Relaxed structures: Ga2SiSe

In Ga2SiSe, a fraction x of the Si atoms was replaced by Ge. Every composition used one cell of 8 atoms with 2 of these sites, and the atoms and the lattice relaxed.

Ga2SiSe (I-42d), relaxed in PBEsol+D3(BJ) (GPAW):
{"group": "I-42d", "cell": {"a": 5.641, "c": 11.409}, "sites": [["Ga", "8d", 0.2268, 0.75, 0.125], ["Se", "4b", 0, 0, 0.5], ["Si", "4a", 0, 0, 0]]}

Ga2SiSe (I-42d), relaxed in r2SCAN+D3(BJ) (our DFT code):
{"group": "I-42d", "cell": {"a": 5.652, "c": 11.428}, "sites": [["Ga", "8d", 0.2238, 0.75, 0.125], ["Se", "4b", 0, 0, 0.5], ["Si", "4a", 0, 0, 0]]}

Ga2SiSe (I-42d), relaxed in HISS (our DFT code):
{"group": "I-42d", "cell": {"a": 5.659, "c": 11.438}, "sites": [["Ga", "8d", 0.2247, 0.75, 0.125], ["Se", "4b", 0, 0, 0.5], ["Si", "4a", 0, 0, 0]]}

Ga4SiGeSe2 (I-4), relaxed in PBEsol (our DFT code):
{"group": "I-4", "cell": {"a": 5.69, "c": 11.501}, "sites": [["Ga", "8g", 0.2275, 0.7527, 0.1241], ["Ge", "2c", 0, 0.5, 0.25], ["Se", "2b", 0, 0, 0.5], ["Se", "2d", 0, 0.5, 0.75], ["Si", "2a", 0, 0, 0]]}

Ga4SiGeSe2 (I-4), relaxed in PBEsol+D3(BJ) (GPAW):
{"group": "I-4", "cell": {"a": 5.662, "c": 11.448}, "sites": [["Ga", "8g", 0.2289, 0.7522, 0.1243], ["Ge", "2c", 0, 0.5, 0.25], ["Se", "2b", 0, 0, 0.5], ["Se", "2d", 0, 0.5, 0.75], ["Si", "2a", 0, 0, 0]]}

Ga4SiGeSe2 (I-4), relaxed in r2SCAN+D3(BJ) (our DFT code):
{"group": "I-4", "cell": {"a": 5.676, "c": 11.475}, "sites": [["Ga", "8g", 0.2263, 0.7526, 0.1242], ["Ge", "2c", 0, 0.5, 0.25], ["Se", "2b", 0, 0, 0.5], ["Se", "2d", 0, 0.5, 0.75], ["Si", "2a", 0, 0, 0]]}

Ga4SiGeSe2 (I-4), relaxed in HISS (our DFT code):
{"group": "I-4", "cell": {"a": 5.682, "c": 11.484}, "sites": [["Ga", "8g", 0.227, 0.7525, 0.1242], ["Ge", "2c", 0, 0.5, 0.25], ["Se", "2b", 0, 0, 0.5], ["Se", "2d", 0, 0.5, 0.75], ["Si", "2a", 0, 0, 0]]}

Ga2GeSe (I-42d), relaxed in PBEsol+D3(BJ) (GPAW):
{"group": "I-42d", "cell": {"a": 5.683, "c": 11.488}, "sites": [["Ga", "8d", 0.2311, 0.75, 0.125], ["Ge", "4a", 0, 0, 0], ["Se", "4b", 0, 0, 0.5]]}

Ga2GeSe (I-42d), relaxed in HISS (our DFT code):
{"group": "I-42d", "cell": {"a": 5.706, "c": 11.533}, "sites": [["Ga", "8d", 0.2294, 0.75, 0.125], ["Ge", "4a", 0, 0, 0], ["Se", "4b", 0, 0, 0.5]]}
